Relaxed structures: Rb3NaW2O8

In Rb3NaW2O8, one W atom in 6 was replaced by V, Mo or Ta. All runs used one cell of 42 atoms, in which the atoms and the lattice relaxed.

Rb3NaW2O8 (P-3m1), relaxed in HSE06:
{"group": "P-3m1", "cell": {"a": 6.235, "c": 7.962}, "sites": [["Na", "1b", 0, 0, 0.5], ["O", "2d", "1/3", "2/3", 0.9968], ["O", "6i", 0.1796, 0.3593, 0.6955], ["Rb", "1a", 0, 0, 0], ["Rb", "2d", "1/3", "2/3", 0.336], ["W", "2d", "1/3", "2/3", 0.7757]]}

Rb3NaW2O8 (P-3m1), relaxed in LC-ωPBE:
{"group": "P-3m1", "cell": {"a": 6.214, "c": 7.945}, "sites": [["Na", "1b", 0, 0, 0.5], ["O", "2d", "1/3", "2/3", 0.9979], ["O", "6i", 0.1799, 0.3599, 0.6964], ["Rb", "1a", 0, 0, 0], ["Rb", "2d", "1/3", "2/3", 0.3388], ["W", "2d", "1/3", "2/3", 0.7771]]}

V substituting for W in Rb3NaW2O8 (P-3m1), 1 in 6, spin-polarized, relaxed in r2SCAN:
{"group": "R3", "cell": {"a": 10.623, "c": 23.698}, "sites": [["Na", "9b", 0.0003, 0.6658, 0.8335], ["O", "3a", 0, 0, 0.3338], ["O", "3a", 0, 0, 0.6678], ["O", "3a", 0, 0, 0.9956], ["O", "9b", 0.0003, 0.49, 0.1033], ["O", "9b", 0.0005, 0.8435, 0.5658], ["O", "9b", 0.0005, 0.4905, 0.7672], ["O", "9b", 0.0005, 0.8498, 0.8977], ["O", "9b", 0.0063, 0.3344, 0.3333], ["O", "9b", 0.1571, 0.334, 0.7678], ["O", "9b", 0.1573, 0.156, 0.2318], ["Rb", "3a", 0, 0, 0.1126], ["Rb", "3a", 0, 0, 0.4477], ["Rb", "3a", 0, 0, 0.7819], ["Rb", "9b", 0.001, 0.6675, 0.333], ["Rb", "9b", 0.0066, 0.3395, 0.5536], ["V", "3a", 0, 0, 0.9232], ["W", "3a", 0, 0, 0.2591], ["W", "3a", 0, 0, 0.5931], ["W", "9b", 0.0014, 0.3335, 0.4079]]}

V substituting for W in Rb3NaW2O8 (P-3m1), 1 in 6, spin-polarized, relaxed in PBEsol:
{"group": "R3", "cell": {"a": 10.615, "c": 23.62}, "sites": [["Na", "9b", 0.0007, 0.6658, 0.167], ["O", "3a", 0, 0, 0.0018], ["O", "3a", 0, 0, 0.3292], ["O", "3a", 0, 0, 0.6676], ["O", "9b", 0.0005, 0.4901, 0.4374], ["O", "9b", 0.0007, 0.8432, 0.8995], ["O", "9b", 0.0008, 0.4915, 0.0997], ["O", "9b", 0.0008, 0.8497, 0.2311], ["O", "9b", 0.01, 0.335, 0.6661], ["O", "9b", 0.1579, 0.3343, 0.1005], ["O", "9b", 0.1584, 0.1559, 0.5653], ["Rb", "3a", 0, 0, 0.1152], ["Rb", "3a", 0, 0, 0.4451], ["Rb", "3a", 0, 0, 0.7808], ["Rb", "9b", 0.0034, 0.6697, 0.6664], ["Rb", "9b", 0.0085, 0.3411, 0.8874], ["V", "3a", 0, 0, 0.2567], ["W", "3a", 0, 0, 0.5925], ["W", "3a", 0, 0, 0.9268], ["W", "9b", 0.0017, 0.3335, 0.741]]}

V substituting for W in Rb3NaW2O8 (P-3m1), 1 in 6, spin-polarized, relaxed in r2SCAN+rVV10:
{"group": "R3", "cell": {"a": 10.493, "c": 23.508}, "sites": [["Na", "9b", 0.0005, 0.6661, 0.1669], ["O", "3a", 0, 0, 0.0026], ["O", "3a", 0, 0, 0.3306], ["O", "3a", 0, 0, 0.6687], ["O", "9b", 0.0002, 0.4918, 0.4361], ["O", "9b", 0.0004, 0.4917, 0.1004], ["O", "9b", 0.0004, 0.842, 0.8995], ["O", "9b", 0.0004, 0.8483, 0.2315], ["O", "9b", 0.0059, 0.3339, 0.6651], ["O", "9b", 0.1584, 0.3337, 0.1007], ["O", "9b", 0.1588, 0.1575, 0.5655], ["Rb", "3a", 0, 0, 0.1166], ["Rb", "3a", 0, 0, 0.4474], ["Rb", "3a", 0, 0, 0.7826], ["Rb", "9b", 0.0001, 0.6668, 0.3329], ["Rb", "9b", 0.0058, 0.3387, 0.8854], ["V", "3a", 0, 0, 0.2575], ["W", "3a", 0, 0, 0.5934], ["W", "3a", 0, 0, 0.9274], ["W", "9b", 0.0016, 0.3335, 0.7403]]}

V substituting for W in Rb3NaW2O8 (P-3m1), 1 in 6, spin-polarized, relaxed in LC-ωPBE:
{"group": "R3", "cell": {"a": 10.742, "c": 23.818}, "sites": [["Na", "9b", 0.0003, 0.6651, 0.1666], ["O", "3a", 0, 0, 0.3273], ["O", "3a", 0, 0, 0.6655], ["O", "3a", 0, 0, 0.9997], ["O", "9b", 0.0004, 0.4868, 0.4373], ["O", "9b", 0.0008, 0.4881, 0.1], ["O", "9b", 0.0008, 0.8465, 0.8993], ["O", "9b", 0.0011, 0.8531, 0.2314], ["O", "9b", 0.0085, 0.3345, 0.6681], ["O", "9b", 0.1546, 0.3343, 0.1008], ["O", "9b", 0.1546, 0.1531, 0.565], ["Rb", "3a", 0, 0, 0.1141], ["Rb", "3a", 0, 0, 0.4449], ["Rb", "3a", 0, 0, 0.7799], ["Rb", "9b", 0.0038, 0.6702, 0.6664], ["Rb", "9b", 0.0082, 0.3409, 0.8883], ["V", "3a", 0, 0, 0.2558], ["W", "3a", 0, 0, 0.5918], ["W", "3a", 0, 0, 0.9261], ["W", "9b", 0.0015, 0.3335, 0.7416]]}

Mo substituting for W in Rb3NaW2O8 (P-3m1), 1 in 6, relaxed in r2SCAN:
{"group": "R3", "cell": {"a": 10.643, "c": 23.703}, "sites": [["Mo", "3a", 0, 0, 0.2591], ["Na", "9b", 0.0001, 0.6662, 0.1666], ["O", "3a", 0, 0, 0.0008], ["O", "3a", 0, 0, 0.3332], ["O", "3a", 0, 0, 0.6672], ["O", "9b", 0, 0.4897, 0.435], ["O", "9b", 0, 0.4897, 0.1011], ["O", "9b", 0.0001, 0.8437, 0.8988], ["O", "9b", 0.0001, 0.8446, 0.232], ["O", "9b", 0.0013, 0.3337, 0.6661], ["O", "9b", 0.1564, 0.3334, 0.1013], ["O", "9b", 0.1565, 0.1562, 0.5652], ["Rb", "3a", 0, 0, 0.1146], ["Rb", "3a", 0, 0, 0.4471], ["Rb", "3a", 0, 0, 0.7807], ["Rb", "9b", 0.0001, 0.6667, 0.9999], ["Rb", "9b", 0.0013, 0.3345, 0.8861], ["W", "3a", 0, 0, 0.5925], ["W", "3a", 0, 0, 0.9261], ["W", "9b", 0.0004, 0.3334, 0.7408]]}

Mo substituting for W in Rb3NaW2O8 (P-3m1), 1 in 6, relaxed in PBEsol:
{"group": "R3", "cell": {"a": 10.635, "c": 23.626}, "sites": [["Mo", "3a", 0, 0, 0.926], ["Na", "9b", 0.0001, 0.6662, 0.8332], ["O", "3a", 0, 0, 0.0004], ["O", "3a", 0, 0, 0.3344], ["O", "3a", 0, 0, 0.668], ["O", "9b", 0, 0.4901, 0.1016], ["O", "9b", 0.0001, 0.4903, 0.7675], ["O", "9b", 0.0002, 0.8443, 0.8989], ["O", "9b", 0.0002, 0.8433, 0.5657], ["O", "9b", 0.0018, 0.3338, 0.3322], ["O", "9b", 0.1569, 0.3335, 0.7677], ["O", "9b", 0.1571, 0.1566, 0.2321], ["Rb", "3a", 0, 0, 0.1133], ["Rb", "3a", 0, 0, 0.4471], ["Rb", "3a", 0, 0, 0.7809], ["Rb", "9b", 0.0002, 0.6667, 0.3332], ["Rb", "9b", 0.0015, 0.3347, 0.5531], ["W", "3a", 0, 0, 0.2594], ["W", "3a", 0, 0, 0.593], ["W", "9b", 0.0004, 0.3335, 0.4072]]}

Mo substituting for W in Rb3NaW2O8 (P-3m1), 1 in 6, relaxed in r2SCAN+rVV10:
{"group": "R3", "cell": {"a": 10.513, "c": 23.517}, "sites": [["Mo", "3a", 0, 0, 0.26], ["Na", "9b", 0.0001, 0.6664, 0.1666], ["O", "3a", 0, 0, 0.0023], ["O", "3a", 0, 0, 0.3347], ["O", "3a", 0, 0, 0.6687], ["O", "9b", 0, 0.4913, 0.4346], ["O", "9b", 0, 0.8422, 0.8992], ["O", "9b", 0, 0.4911, 0.1008], ["O", "9b", 0.0002, 0.8431, 0.2323], ["O", "9b", 0.0013, 0.3336, 0.6646], ["O", "9b", 0.1579, 0.3334, 0.1009], ["O", "9b", 0.1579, 0.1578, 0.5656], ["Rb", "3a", 0, 0, 0.116], ["Rb", "3a", 0, 0, 0.4485], ["Rb", "3a", 0, 0, 0.7823], ["Rb", "9b", 0.0003, 0.6667, 0], ["Rb", "9b", 0.001, 0.3342, 0.8846], ["W", "3a", 0, 0, 0.5935], ["W", "3a", 0, 0, 0.9271], ["W", "9b", 0.0004, 0.3335, 0.7398]]}

Mo substituting for W in Rb3NaW2O8 (P-3m1), 1 in 6, relaxed in HSE06:
{"group": "R3", "cell": {"a": 10.795, "c": 23.873}, "sites": [["Mo", "3a", 0, 0, 0.925], ["Na", "9b", 0.0001, 0.6661, 0.8332], ["O", "3a", 0, 0, 0.3321], ["O", "3a", 0, 0, 0.6657], ["O", "3a", 0, 0, 0.998], ["O", "9b", 0.0001, 0.4872, 0.102], ["O", "9b", 0.0001, 0.4873, 0.7679], ["O", "9b", 0.0002, 0.8475, 0.8986], ["O", "9b", 0.0002, 0.8463, 0.5653], ["O", "9b", 0.0016, 0.3338, 0.3345], ["O", "9b", 0.1539, 0.3335, 0.7681], ["O", "9b", 0.1541, 0.1536, 0.2317], ["Rb", "3a", 0, 0, 0.1116], ["Rb", "3a", 0, 0, 0.4453], ["Rb", "3a", 0, 0, 0.7792], ["Rb", "9b", 0, 0.6668, 0.6665], ["Rb", "9b", 0.0017, 0.3349, 0.5549], ["W", "3a", 0, 0, 0.2583], ["W", "3a", 0, 0, 0.592], ["W", "9b", 0.0004, 0.3334, 0.4083]]}

Mo substituting for W in Rb3NaW2O8 (P-3m1), 1 in 6, relaxed in LC-ωPBE:
{"group": "R3", "cell": {"a": 10.763, "c": 23.825}, "sites": [["Mo", "3a", 0, 0, 0.2587], ["Na", "9b", 0.0001, 0.6661, 0.1665], ["O", "3a", 0, 0, 0.3315], ["O", "3a", 0, 0, 0.6657], ["O", "3a", 0, 0, 0.9994], ["O", "9b", 0.0001, 0.4869, 0.4351], ["O", "9b", 0.0001, 0.4869, 0.101], ["O", "9b", 0.0002, 0.848, 0.2322], ["O", "9b", 0.0002, 0.8466, 0.8989], ["O", "9b", 0.0017, 0.3337, 0.6676], ["O", "9b", 0.1536, 0.3334, 0.1012], ["O", "9b", 0.1537, 0.1533, 0.5652], ["Rb", "3a", 0, 0, 0.1134], ["Rb", "3a", 0, 0, 0.4457], ["Rb", "3a", 0, 0, 0.7795], ["Rb", "9b", 0, 0.6667, 0.9998], ["Rb", "9b", 0.0017, 0.3348, 0.8873], ["W", "3a", 0, 0, 0.5921], ["W", "3a", 0, 0, 0.9258], ["W", "9b", 0.0004, 0.3334, 0.7412]]}

Ta substituting for W in Rb3NaW2O8 (P-3m1), 1 in 6, spin-polarized, relaxed in r2SCAN:
{"group": "R3", "cell": {"a": 10.665, "c": 23.789}, "sites": [["Na", "9b", 0.0001, 0.6672, 0.5001], ["O", "3a", 0, 0, 0.0041], ["O", "3a", 0, 0, 0.3347], ["O", "3a", 0, 0, 0.6668], ["O", "9b", 0.0003, 0.4886, 0.0994], ["O", "9b", 0.0005, 0.4902, 0.7687], ["O", "9b", 0.001, 0.3268, 0.9994], ["O", "9b", 0.0025, 0.8454, 0.233], ["O", "9b", 0.1567, 0.3344, 0.7683], ["O", "9b", 0.1568, 0.1551, 0.5651], ["O", "9b", 0.1609, 0.1602, 0.8966], ["Rb", "3a", 0, 0, 0.117], ["Rb", "3a", 0, 0, 0.4475], ["Rb", "3a", 0, 0, 0.7799], ["Rb", "9b", 0.0004, 0.3342, 0.5526], ["Rb", "9b", 0.0022, 0.6684, 0.3334], ["Ta", "3a", 0, 0, 0.9257], ["W", "3a", 0, 0, 0.2603], ["W", "3a", 0, 0, 0.5923], ["W", "9b", 0.0005, 0.3313, 0.0739]]}

Ta substituting for W in Rb3NaW2O8 (P-3m1), 1 in 6, spin-polarized, relaxed in PBEsol:
{"group": "R3", "cell": {"a": 10.657, "c": 23.708}, "sites": [["Na", "9b", 0, 0.6661, 0.1668], ["O", "3a", 0, 0, 0.0046], ["O", "3a", 0, 0, 0.3352], ["O", "3a", 0, 0, 0.6675], ["O", "9b", 0.0001, 0.4905, 0.7686], ["O", "9b", 0.0005, 0.4894, 0.099], ["O", "9b", 0.0011, 0.3266, 0.9988], ["O", "9b", 0.0025, 0.8448, 0.2331], ["O", "9b", 0.1569, 0.3343, 0.7682], ["O", "9b", 0.1573, 0.1556, 0.5655], ["O", "9b", 0.1614, 0.1604, 0.8968], ["Rb", "3a", 0, 0, 0.1164], ["Rb", "3a", 0, 0, 0.4471], ["Rb", "3a", 0, 0, 0.78], ["Rb", "9b", 0.0004, 0.3342, 0.5529], ["Rb", "9b", 0.0008, 0.667, 0.3334], ["Ta", "3a", 0, 0, 0.9261], ["W", "3a", 0, 0, 0.2604], ["W", "3a", 0, 0, 0.5927], ["W", "9b", 0.0007, 0.3315, 0.0736]]}

Ta substituting for W in Rb3NaW2O8 (P-3m1), 1 in 6, spin-polarized, relaxed in r2SCAN+rVV10:
{"group": "R3", "cell": {"a": 10.532, "c": 23.604}, "sites": [["Na", "9b", 0.0006, 0.6668, 0.1666], ["O", "3a", 0, 0, 0.0059], ["O", "3a", 0, 0, 0.3362], ["O", "3a", 0, 0, 0.6683], ["O", "9b", 0.0003, 0.49, 0.0994], ["O", "9b", 0.0007, 0.3277, 0.9979], ["O", "9b", 0.0007, 0.492, 0.7681], ["O", "9b", 0.0023, 0.8437, 0.2333], ["O", "9b", 0.1584, 0.1566, 0.5655], ["O", "9b", 0.1585, 0.3346, 0.7678], ["O", "9b", 0.1622, 0.1617, 0.897], ["Rb", "3a", 0, 0, 0.1186], ["Rb", "3a", 0, 0, 0.449], ["Rb", "3a", 0, 0, 0.7816], ["Rb", "9b", 0.0004, 0.3329, 0.8844], ["Rb", "9b", 0.0028, 0.6688, 0.3334], ["Ta", "3a", 0, 0, 0.9269], ["W", "3a", 0, 0, 0.2611], ["W", "3a", 0, 0, 0.5932], ["W", "9b", 0.0005, 0.3313, 0.073]]}

Ta substituting for W in Rb3NaW2O8 (P-3m1), 1 in 6, spin-polarized, relaxed in LC-ωPBE:
{"group": "R3", "cell": {"a": 10.793, "c": 23.906}, "sites": [["Na", "9b", 0.0004, 0.6668, 0.5002], ["O", "3a", 0, 0, 0.3361], ["O", "3a", 0, 0, 0.6667], ["O", "3a", 0, 0, 0.9985], ["O", "9b", 0, 0.4852, 0.4333], ["O", "9b", 0.0002, 0.8416, 0.2304], ["O", "9b", 0.0008, 0.4877, 0.1016], ["O", "9b", 0.0011, 0.3294, 0.3341], ["O", "9b", 0.0026, 0.8484, 0.5664], ["O", "9b", 0.154, 0.1521, 0.8984], ["O", "9b", 0.1544, 0.3349, 0.1012], ["Rb", "3a", 0, 0, 0.1116], ["Rb", "3a", 0, 0, 0.4495], ["Rb", "3a", 0, 0, 0.7797], ["Rb", "9b", 0.0001, 0.3338, 0.887], ["Rb", "9b", 0.005, 0.6715, 0.667], ["Ta", "3a", 0, 0, 0.2584], ["W", "3a", 0, 0, 0.5932], ["W", "3a", 0, 0, 0.9251], ["W", "9b", 0.0005, 0.3314, 0.4076]]}
